Computed properties of Sc2Hf2Co3 (R-3m)

The starting structure is a calculated one from the Alexandria database (agm003305646).

Structure relaxed by r2SCAN in our DFT code. Also run on that structure: the hybrid HSE06 (our DFT code). Relaxed separately: PBEsol (our DFT code) and the machine-learned potential PET-OMat-S.

Computing times, on virtual CPUs of a shared AMD EPYC server
Method | k-points | One run
r2SCAN (our DFT code) | 9×9×9 | 94 s on 1 CPU
r2SCAN (VASP) | 9×9×9 | not given
PBEsol (our DFT code) | 9×9×9 | 63 s on 1 CPU
r2SCAN+rVV10 (our DFT code) | 9×9×9 | 78 s on 2 CPUs
OFR2 (VASP) | 9×9×9 | not given
HSE06 (our DFT code) | 9×9×9 | 66 s on 16 CPUs
PET-OMat-S | n/a | under 1 s on 1 CPU
One run is the wall time to compute the 7-atom cell from scratch, at fixed geometry with those k-points, plus any analysis of its bands, orbitals and charges, which differs between methods.

The properties listed below are for a state with no moment on Co. HSE06 tends to make a metal's bands too wide and its moments too large, so a GGA is often nearer to measurement. The density of states is a broadened average over interpolated bands, and can be 20% or more from the value at the Fermi level itself.

data_Sc2Hf2Co3
_symmetry_space_group_name_H-M 'R-3m'
_symmetry_Int_Tables_number 166
_cell_length_a 4.398
_cell_length_b 4.398
_cell_length_c 21.104
_cell_angle_alpha 90
_cell_angle_beta 90
_cell_angle_gamma 120
loop_
_atom_site_label
_atom_site_fract_x
_atom_site_fract_y
_atom_site_fract_z
Sc1 0 0 0.3768
Co1 0 0 0
Co2 0 0 0.2494
Hf1 0 0 0.1258

At 0 K, PBEsol finds no imaginary vibration at the zone centre.

Property | r2SCAN | HSE06 | PBEsol | PET-OMat-S
Formation energy (eV/atom) | −0.204 | n/a | −0.293 | −0.304
Volume per atom (Å³) | 16.84 | n/a | 16.47 | 17.13
Bulk modulus (GPa) | n/a | n/a | 131 | 117
Density of states at E_F (states/eV per atom) | 0.36 | 0.26 | 0.58 | n/a
Shear modulus (GPa) | n/a | n/a | 56 | 49
Debye temperature from elasticity (K) | n/a | n/a | 326 | 308
Highest phonon at Γ (cm⁻¹) | n/a | n/a | 262 | 252

It has no band gap in r2SCAN. It has none in HSE06 either.